Relaxed structures: Bi2Sb2S3Te3

One point defect at a time was put into a sheet of Bi2Sb2S3Te3: Bi vacancy; Te vacancy (6-fold site). The perfect cell has 20 atoms. Its lattice was held, and the atoms relaxed.

A sheet of Bi2Sb2S3Te3, relaxed in r2SCAN+rVV10 (our DFT code):
20
Lattice="4.1317 -7.056 0 4.1317 7.056 0 0 0 20.8733" pbc="T T F"
Te 2.066 1.326 6.564
Te 6.198 1.326 6.564
S 4.132 -2.283 7.197
S 4.132 4.773 7.197
Sb 4.132 -4.566 8.333
Sb 4.132 2.49 8.333
Bi 2.066 -1.034 8.603
Bi 6.198 -1.034 8.603
Te 2.066 -3.528 10.437
S 0 0 10.437
S 4.132 0 10.437
Te 2.066 3.528 10.437
Bi 2.066 1.034 12.271
Bi 6.198 1.034 12.271
Sb 4.132 -2.49 12.54
Sb 4.132 4.566 12.54
S 4.132 -4.773 13.676
S 4.132 2.283 13.676
Te 2.066 -1.326 14.309
Te 6.198 -1.326 14.309

A sheet of Bi2Sb2S3Te3, relaxed in SCAN+rVV10 (VASP):
20
Lattice="4.1264 -7.0493 0 4.1264 7.0493 0 0 0 20.8733" pbc="T T F"
Te 2.063 1.322 6.568
Te 6.19 1.322 6.568
S 4.126 -2.276 7.172
S 4.126 4.773 7.172
Sb 4.126 -4.558 8.353
Sb 4.126 2.491 8.353
Bi 2.063 -1.029 8.584
Bi 6.19 -1.029 8.584
Te 2.063 -3.525 10.437
S 0 0 10.437
S 4.126 0 10.437
Te 2.063 3.525 10.437
Bi 2.063 1.029 12.289
Bi 6.19 1.029 12.289
Sb 4.126 -2.491 12.521
Sb 4.126 4.558 12.521
S 4.126 -4.773 13.701
S 4.126 2.276 13.701
Te 2.063 -1.322 14.305
Te 6.19 -1.322 14.305

A sheet of Bi2Sb2S3Te3, relaxed in PBEsol+D3(BJ) (SIESTA):
20
Lattice="4.0934 -6.9734 0 4.0934 6.9734 0 0 0 20.8733" pbc="T T F"
Te 2.047 1.287 6.564
Te 6.14 1.287 6.564
S 4.093 -2.284 7.171
S 4.093 4.69 7.171
Sb 4.093 -4.585 8.401
Sb 4.093 2.388 8.401
Bi 2.047 -1.033 8.585
Bi 6.14 -1.033 8.585
Te 2.047 -3.487 10.437
S 0 0 10.437
S 4.093 0 10.437
Te 2.047 3.487 10.437
Bi 2.047 1.033 12.289
Bi 6.14 1.033 12.289
Sb 4.093 -2.388 12.472
Sb 4.093 4.585 12.472
S 4.093 -4.69 13.702
S 4.093 2.284 13.702
Te 2.047 -1.287 14.309
Te 6.14 -1.287 14.309

A neutral Bi vacancy in a sheet of Bi2Sb2S3Te3, 20-atom cell, spin-polarized, relaxed in r2SCAN (our DFT code):
19
Lattice="4.1545 -7.1101 0 4.1545 7.1101 0 0 0 20.8733" pbc="T T F"
Te 6.232 1.43 6.39
Te 2.077 1.218 6.518
S 4.27 -2.302 7.084
S 4.039 4.808 7.084
Sb 4.227 -4.55 7.992
Sb 4.082 2.56 7.992
Bi 6.232 -1.218 8.408
Te 6.232 -3.541 10.514
Te 2.077 -3.425 10.523
S 4.231 -0.235 10.953
S 4.078 6.875 10.953
Sb 4.151 -2.422 12.407
Bi 6.232 1.109 12.39
Sb 4.158 4.688 12.407
Bi 2.077 1.075 12.469
S 4.225 -4.651 13.758
S 4.084 2.459 13.758
Te 2.077 -1.406 14.282
Te 6.232 -1.417 14.251

A neutral Bi vacancy in a sheet of Bi2Sb2S3Te3, 20-atom cell, spin-polarized, relaxed in PBEsol (our DFT code):
19
Lattice="4.1095 -7.0307 0 4.1095 7.0307 0 0 0 20.8733" pbc="T T F"
Te 6.164 1.387 6.517
S 4.272 -2.273 7.084
Te 2.055 0.879 7.104
S 3.947 4.757 7.084
Sb 4.142 -4.431 8.16
Sb 4.077 2.6 8.16
Bi 6.164 -1.116 8.526
Te 2.055 -3.35 10.386
Te 2.055 3.515 10.455
S 4.191 -0.191 10.786
S 4.028 6.84 10.786
Bi 6.164 1.113 12.244
Bi 2.055 1.044 12.342
Sb 4.108 -2.392 12.37
Sb 4.111 4.639 12.37
S 4.177 -4.634 13.673
S 4.042 2.397 13.673
Te 2.055 -1.367 14.238
Te 6.164 -1.342 14.173

A neutral Bi vacancy in a sheet of Bi2Sb2S3Te3, 20-atom cell, spin-polarized, relaxed in r2SCAN+rVV10 (our DFT code):
19
Lattice="4.1317 -7.056 0 4.1317 7.056 0 0 0 20.8733" pbc="T T F"
Te 6.198 1.404 6.435
Te 2.066 1.055 6.751
S 4.26 -2.314 7.086
S 4.004 4.742 7.086
Sb 4.187 -4.522 8.079
Sb 4.077 2.534 8.079
Bi 6.198 -1.186 8.425
Te 6.198 -3.509 10.503
Te 2.066 -3.362 10.473
S 4.197 -0.203 10.88
S 4.066 6.854 10.88
Bi 6.198 1.123 12.323
Sb 4.123 -2.389 12.383
Bi 2.066 1.073 12.426
Sb 4.14 4.667 12.383
S 4.19 -4.61 13.73
S 4.073 2.446 13.73
Te 6.198 -1.374 14.212
Te 2.066 -1.381 14.266

A neutral Te vacancy (6-fold site) in a sheet of Bi2Sb2S3Te3, 20-atom cell, relaxed in r2SCAN (our DFT code):
19
Lattice="4.1545 -7.1101 0 4.1545 7.1101 0 0 0 20.8733" pbc="T T F"
Te 6.232 1.327 6.602
Te 2.077 1.241 6.936
S 4.127 -2.364 7.272
S 4.182 4.746 7.272
Sb 4.046 -4.603 8.485
Sb 4.263 2.507 8.485
Bi 6.232 -1.073 8.602
Bi 2.077 -1.29 8.809
S 0 0 10.437
S 4.155 0 10.437
Te 2.077 3.555 10.437
Bi 6.232 1.29 12.064
Bi 2.077 1.073 12.272
Sb 4.046 -2.507 12.389
Sb 4.263 4.603 12.389
S 4.127 -4.746 13.601
S 4.182 2.364 13.601
Te 6.232 -1.241 13.938
Te 2.077 -1.327 14.271

A neutral Te vacancy (6-fold site) in a sheet of Bi2Sb2S3Te3, 20-atom cell, relaxed in PBEsol (our DFT code):
19
Lattice="4.1095 -7.0307 0 4.1095 7.0307 0 0 0 20.8733" pbc="T T F"
Te 6.164 1.306 6.638
Te 2.055 1.177 7.001
S 4.076 -2.373 7.304
S 4.143 4.657 7.304
Sb 3.992 -4.609 8.567
Bi 6.164 -1.079 8.594
Sb 4.227 2.422 8.567
Bi 2.055 -1.309 8.841
S 0 0 10.437
S 4.109 0 10.437
Te 2.055 3.515 10.437
Bi 6.164 1.309 12.032
Sb 3.992 -2.422 12.307
Bi 2.055 1.079 12.28
Sb 4.227 4.609 12.307
S 4.076 -4.657 13.569
S 4.143 2.373 13.569
Te 6.164 -1.177 13.872
Te 2.055 -1.306 14.236

A neutral Te vacancy (6-fold site) in a sheet of Bi2Sb2S3Te3, 20-atom cell, relaxed in r2SCAN+rVV10 (our DFT code):
19
Lattice="4.1317 -7.056 0 4.1317 7.056 0 0 0 20.8733" pbc="T T F"
Te 6.198 1.316 6.599
Te 2.066 1.215 6.951
S 4.105 -2.351 7.27
S 4.158 4.705 7.27
Sb 4.017 -4.579 8.503
Sb 4.246 2.477 8.503
Bi 6.198 -1.065 8.596
Bi 2.066 -1.294 8.823
S 0 0 10.437
S 4.132 0 10.437
Te 2.066 3.528 10.437
Bi 6.198 1.294 12.05
Bi 2.066 1.065 12.278
Sb 4.017 -2.477 12.371
Sb 4.246 4.579 12.371
S 4.105 -4.705 13.604
S 4.158 2.351 13.604
Te 6.198 -1.215 13.923
Te 2.066 -1.316 14.274

A neutral Te vacancy (6-fold site) in a sheet of Bi2Sb2S3Te3, 20-atom cell, relaxed in SCAN+rVV10 (VASP):
19
Lattice="4.1264 -7.0493 0 4.1264 7.0493 0 0 0 20.8733" pbc="T T F"
Te 6.19 1.306 6.606
Te 2.063 1.212 6.945
S 4.091 -2.361 7.265
S 4.162 4.688 7.265
Sb 4.015 -4.595 8.527
Sb 4.238 2.455 8.527
Bi 6.19 -1.076 8.574
Bi 2.063 -1.29 8.814
S 0 0 10.437
S 4.126 0 10.437
Te 2.063 3.525 10.437
Bi 6.19 1.29 12.059
Sb 4.015 -2.455 12.347
Bi 2.063 1.076 12.299
Sb 4.238 4.595 12.347
S 4.091 -4.688 13.608
S 4.162 2.361 13.608
Te 6.19 -1.212 13.928
Te 2.063 -1.306 14.268

A neutral Te vacancy (6-fold site) in a sheet of Bi2Sb2S3Te3, 20-atom cell, relaxed in PBEsol+D3(BJ) (SIESTA):
19
Lattice="4.0934 -6.9734 0 4.0934 6.9734 0 0 0 20.8733" pbc="T T F"
Te 6.14 1.284 6.599
Te 2.047 1.127 6.986
S 4.055 -2.36 7.257
S 4.132 4.613 7.257
Sb 3.965 -4.604 8.587
Bi 6.14 -1.073 8.562
Sb 4.222 2.37 8.587
Bi 2.047 -1.336 8.861
S 0 0 10.437
S 4.093 0 10.437
Te 2.047 3.487 10.437
Bi 6.14 1.336 12.012
Sb 3.965 -2.37 12.286
Bi 2.047 1.073 12.311
Sb 4.222 4.604 12.286
S 4.055 -4.613 13.617
S 4.132 2.36 13.617
Te 6.14 -1.127 13.887
Te 2.047 -1.284 14.275
